Bi2AsN (P4/mmm)

Bi2AsN was derived from YN (Fm-3m) by replacing 50% of the N by As in an ordered pattern, then replacing Y by Bi.

Method
We optimised the atoms and lattice with plane-wave PBEsol in our DFT code, keeping the symmetry. We then ran TASK (VASP) on the result. For comparison we relaxed it with the hybrid HSE06 (our DFT code) and the machine-learned potential PET-OMat-S.

Computing times, on virtual CPUs of a shared AMD EPYC server
Method | k-points | One run
PBEsol (our DFT code) | 11×11×8 | 29 s on 1 CPU
TASK (VASP) | 11×11×8 | not given
r2SCAN (VASP) | 11×11×8 | not given
HISS (our DFT code) | 10×10×8 | 53 s on 6 CPUs
HSE06 (our DFT code) | 10×10×8 | 46 s on 6 CPUs
PET-OMat-S | n/a | under 1 s on 1 CPU
One run is the wall time to compute the 4-atom cell from scratch, at fixed geometry with those k-points, plus any analysis of its bands, orbitals and charges, which differs between methods.

A machine-learned potential finds that this structure, once disturbed, distorts and gains at least 292 meV per atom. HSE06 tends to make a metal's bands too wide and its moments too large, so a GGA is often nearer to measurement. TASK is a meta-GGA for band gaps, whose exchange depends strongly on the kinetic energy density, with LDA correlation. The density of states is a broadened average over interpolated bands, and can be 20% or more from the value at the Fermi level itself.

Structure
{"space_group": "P4/mmm (No. 123)", "abc_angstrom": [3.95, 3.95, 5.555], "angles": [90, 90, 90], "sites": [["As", "1b", 0, 0, 0.5], ["N", "1c", 0.5, 0.5, 0], ["Bi", "1a", 0, 0, 0], ["Bi", "1d", 0.5, 0.5, 0.5]]}

Properties
Property | Method and value
Formation energy (eV/atom) | PBEsol gives 0.662, HSE06 gives 0.882, PET-OMat-S gives 0.701
Volume per atom (Å³) | PBEsol gives 21.67, HSE06 gives 21.82, PET-OMat-S gives 22.65
Bulk modulus (GPa) | PBEsol gives 88, PET-OMat-S gives 88
Density of states at E_F (states/eV per atom) | PBEsol gives 0.23, HSE06 gives 0.16, TASK gives 0.13
Shear modulus (GPa) | PBEsol gives 46, PET-OMat-S gives 39
Debye temperature from elasticity (K) | PBEsol gives 258, PET-OMat-S gives 241

It has no band gap in PBEsol, and the states at the Fermi level are mainly As p, N p and Bi p. It has none in HISS or HSE06 either.

Stability
At 0 K, PBEsol finds it unstable, with imaginary vibration at the zone centre (down to 254i cm⁻¹). In PBEsol it is unstable against its elements.